Crystal record: HoGa2 (Fd-3m)

This crystal was built from HoAl2 (Fd-3m) by replacing Al by Ga.

How was it computed?
PBEsol: plane-wave DFT (VASP), gave the structure
PBEsol+SOC: plane-wave DFT (VASP), at the PBEsol geometry
MACE-MPA-0: machine-learned potential, relaxed for itself

Computing times, on virtual CPUs of a shared Intel Xeon server
Method | k-points | One run
PBEsol (VASP) | 8×8×8 | 3 min on 8 CPUs
PBEsol+SOC (VASP) | 8×8×8 | 22 min on 16 CPUs
r2SCAN (VASP) | 8×8×8 | 20 min on 16 CPUs
MACE-MPA-0 | n/a | under 1 s on 1 CPU
One run is the wall time to compute the 6-atom cell from scratch, at fixed geometry with those k-points, plus any analysis of its bands, orbitals and charges, which differs between methods.

PBEsol: Without U the 4f levels lie too near the Fermi level. PBEsol+SOC: Without U the 4f levels lie too near the Fermi level; the spins' axis needn't be the easy one; such a functional's orbital moments tend to be too small, by 30 to 50% in metallic Fe and Co and several times over in CoO; the orbital moments and any gap depend on which of an open shell's states the run finds, which needn't be the lowest. Bulk HoGa2 was computed with parallel spins. At its relaxed geometry under PBEsol, one antiparallel start ends about 100 meV per magnetic atom higher, and no other order was tried.

Where are the atoms?
The crystal is cubic (Fd-3m). Its primitive cell in extended XYZ format, in Å:
6
Lattice="3.8288 2.7074 2.7074 3.8288 2.7074 -2.7074 0 5.4148 0" pbc="T T T"
Ga 0.957 1.354 0
Ga 2.872 2.707 1.354
Ga 0.957 4.061 0
Ga 2.872 2.707 -1.354
Ho 5.743 8.122 0
Ho 3.829 5.415 0

What is known of its stability?
At 0 K, MACE-MPA-0 finds no imaginary vibration in a supercell of 48 atoms.

What does the calculation predict?
Method | Formation energy (eV/atom) | Spin moment per atom (μB) | Volume per atom (Å³) | Bulk modulus (GPa)
PBEsol | −0.534 | 1.18 | 18.71 | n/a
PBEsol+SOC | n/a | 1.17 | n/a | n/a
MACE-MPA-0 | −0.559 | n/a | 19.50 | 66

It has no band gap in PBEsol, and the states at the Fermi level are mainly Ho f. The hybrid HSE06 in the program VASP has no result, as it failed a test of convergence.